Relaxed structures: SnPt3S3Se5

Biaxial strain was applied to SnPt3S3Se5 in the (001) plane. Positive strain is tensile. Indices refer to the conventional cell of the ordered crystal (Pm). The atoms and the rest of the lattice relaxed, so that the only stress is the imposed one.

SnPt3S3Se5 (Pm), relaxed in rev-vdW-DF2 (VASP):
{"group": "Pm", "cell": {"a": 6.451, "b": 3.729, "c": 10.591, "beta": 90.21}, "sites": [["Pt", "1a", 0.0107, 0, 0.9937], ["Pt", "1b", 0.4983, 0.5, 0.5041], ["Pt", "1b", 0.5027, 0.5, 0.9941], ["S", "1a", 0.6404, 0, 0.3822], ["S", "1b", 0.174, 0.5, 0.8831], ["S", "1b", 0.8065, 0.5, 0.6353], ["Se", "1a", 0.3428, 0, 0.1213], ["Se", "1a", 0.3463, 0, 0.6367], ["Se", "1a", 0.6716, 0, 0.8696], ["Se", "1b", 0.1823, 0.5, 0.3609], ["Se", "1b", 0.839, 0.5, 0.115], ["Sn", "1a", 0.9854, 0, 0.504]]}

SnPt3S3Se5 (Pm), -1% biaxial strain in the (001) plane, relaxed in r2SCAN+D3(BJ) (VASP):
{"group": "Pm", "cell": {"a": 6.301, "b": 3.645, "c": 11.283, "beta": 90.06}, "sites": [["Pt", "1a", 0.012, 0, 0.995], ["Pt", "1b", 0.496, 0.5, 0.5032], ["Pt", "1b", 0.5049, 0.5, 0.9947], ["S", "1a", 0.6403, 0, 0.388], ["S", "1b", 0.1753, 0.5, 0.8887], ["S", "1b", 0.8062, 0.5, 0.6271], ["Se", "1a", 0.343, 0, 0.6288], ["Se", "1a", 0.3443, 0, 0.1161], ["Se", "1a", 0.6745, 0, 0.8758], ["Se", "1b", 0.1787, 0.5, 0.3684], ["Se", "1b", 0.8403, 0.5, 0.1108], ["Sn", "1a", 0.9845, 0, 0.5033]]}

SnPt3S3Se5 (Pm), -1% biaxial strain in the (001) plane, relaxed in rev-vdW-DF2 (VASP):
{"group": "Pm", "cell": {"a": 6.387, "b": 3.692, "c": 10.84, "beta": 90.18}, "sites": [["Pt", "1a", 0.0112, 0, 0.9936], ["Pt", "1b", 0.4975, 0.5, 0.5045], ["Pt", "1b", 0.5033, 0.5, 0.9937], ["S", "1a", 0.6399, 0, 0.3841], ["S", "1b", 0.1743, 0.5, 0.8839], ["S", "1b", 0.8066, 0.5, 0.6339], ["Se", "1a", 0.3436, 0, 0.1201], ["Se", "1a", 0.345, 0, 0.6355], ["Se", "1a", 0.6726, 0, 0.8702], ["Se", "1b", 0.1814, 0.5, 0.3627], ["Se", "1b", 0.8393, 0.5, 0.1139], ["Sn", "1a", 0.9853, 0, 0.504]]}

SnPt3S3Se5 (Pm), +1% biaxial strain in the (001) plane, relaxed in r2SCAN+D3(BJ) (VASP):
{"group": "Pm", "cell": {"a": 6.429, "b": 3.718, "c": 10.894, "beta": 90.08}, "sites": [["Pt", "1a", 0.0111, 0, 0.9946], ["Pt", "1b", 0.4971, 0.5, 0.5035], ["Pt", "1b", 0.504, 0.5, 0.9946], ["S", "1a", 0.6404, 0, 0.3867], ["S", "1b", 0.1748, 0.5, 0.888], ["S", "1b", 0.8063, 0.5, 0.629], ["Se", "1a", 0.3432, 0, 0.1163], ["Se", "1a", 0.345, 0, 0.6305], ["Se", "1a", 0.6732, 0, 0.8752], ["Se", "1b", 0.1806, 0.5, 0.3671], ["Se", "1b", 0.8396, 0.5, 0.1108], ["Sn", "1a", 0.9846, 0, 0.5036]]}

SnPt3S3Se5 (Pm), +1% biaxial strain in the (001) plane, relaxed in rev-vdW-DF2 (VASP):
{"group": "Pm", "cell": {"a": 6.516, "b": 3.766, "c": 10.358, "beta": 90.22}, "sites": [["Pt", "1a", 0.0101, 0, 0.994], ["Pt", "1b", 0.4991, 0.5, 0.5035], ["Pt", "1b", 0.5022, 0.5, 0.9947], ["S", "1a", 0.6408, 0, 0.3801], ["S", "1b", 0.1739, 0.5, 0.8826], ["S", "1b", 0.8062, 0.5, 0.6363], ["Se", "1a", 0.3421, 0, 0.1225], ["Se", "1a", 0.3475, 0, 0.6376], ["Se", "1a", 0.6708, 0, 0.8694], ["Se", "1b", 0.1832, 0.5, 0.3593], ["Se", "1b", 0.8386, 0.5, 0.1162], ["Sn", "1a", 0.9855, 0, 0.5038]]}

SnPt3S3Se5 (Pm), +2% biaxial strain in the (001) plane, relaxed in r2SCAN+D3(BJ) (VASP):
{"group": "Pm", "cell": {"a": 6.492, "b": 3.755, "c": 10.685, "beta": 90.09}, "sites": [["Pt", "1a", 0.0107, 0, 0.9944], ["Pt", "1b", 0.4976, 0.5, 0.5037], ["Pt", "1b", 0.5036, 0.5, 0.9946], ["S", "1a", 0.6405, 0, 0.3858], ["S", "1b", 0.1746, 0.5, 0.8874], ["S", "1b", 0.8063, 0.5, 0.63], ["Se", "1a", 0.3428, 0, 0.1167], ["Se", "1a", 0.346, 0, 0.6316], ["Se", "1a", 0.6726, 0, 0.8747], ["Se", "1b", 0.1814, 0.5, 0.3662], ["Se", "1b", 0.8393, 0.5, 0.1111], ["Sn", "1a", 0.9846, 0, 0.5038]]}

SnPt3S3Se5 (Pm), +2% biaxial strain in the (001) plane, relaxed in rev-vdW-DF2 (VASP):
{"group": "Pm", "cell": {"a": 6.58, "b": 3.804, "c": 10.152, "beta": 90.2}, "sites": [["Pt", "1a", 0.0097, 0, 0.9942], ["Pt", "1b", 0.4998, 0.5, 0.5029], ["Pt", "1b", 0.5018, 0.5, 0.9952], ["S", "1a", 0.6412, 0, 0.3783], ["S", "1b", 0.174, 0.5, 0.8823], ["S", "1b", 0.8056, 0.5, 0.6371], ["Se", "1a", 0.3413, 0, 0.1233], ["Se", "1a", 0.3487, 0, 0.6384], ["Se", "1a", 0.6701, 0, 0.8693], ["Se", "1b", 0.1842, 0.5, 0.358], ["Se", "1b", 0.8382, 0.5, 0.1171], ["Sn", "1a", 0.9855, 0, 0.5038]]}

SnPt3S3Se5 (Pm), +2% biaxial strain in the (001) plane, other dimensions held, relaxed in r2SCAN+D3(BJ) (VASP):
{"group": "Pm", "cell": {"a": 6.492, "b": 3.755, "c": 11.09, "beta": 90.09}, "sites": [["Pt", "1a", 0.0116, 0, 0.9947], ["Pt", "1b", 0.4966, 0.5, 0.5035], ["Pt", "1b", 0.5046, 0.5, 0.9949], ["S", "1a", 0.639, 0, 0.3898], ["S", "1b", 0.1756, 0.5, 0.8914], ["S", "1b", 0.8049, 0.5, 0.6257], ["Se", "1a", 0.3436, 0, 0.113], ["Se", "1a", 0.3457, 0, 0.6272], ["Se", "1a", 0.6734, 0, 0.8786], ["Se", "1b", 0.1807, 0.5, 0.3704], ["Se", "1b", 0.8404, 0.5, 0.1073], ["Sn", "1a", 0.9839, 0, 0.5036]]}

SnPt3S3Se5 (Pm), +2% biaxial strain in the (001) plane, other dimensions held, relaxed in rev-vdW-DF2 (VASP):
{"group": "Pm", "cell": {"a": 6.58, "b": 3.804, "c": 10.592, "beta": 90.21}, "sites": [["Pt", "1a", 0.011, 0, 0.9933], ["Pt", "1b", 0.4981, 0.5, 0.5044], ["Pt", "1b", 0.5031, 0.5, 0.9942], ["S", "1a", 0.6387, 0, 0.3848], ["S", "1b", 0.175, 0.5, 0.8861], ["S", "1b", 0.8044, 0.5, 0.6332], ["Se", "1a", 0.3427, 0, 0.118], ["Se", "1a", 0.348, 0, 0.6345], ["Se", "1a", 0.6713, 0, 0.8724], ["Se", "1b", 0.1834, 0.5, 0.3637], ["Se", "1b", 0.8396, 0.5, 0.1111], ["Sn", "1a", 0.9846, 0, 0.5043]]}
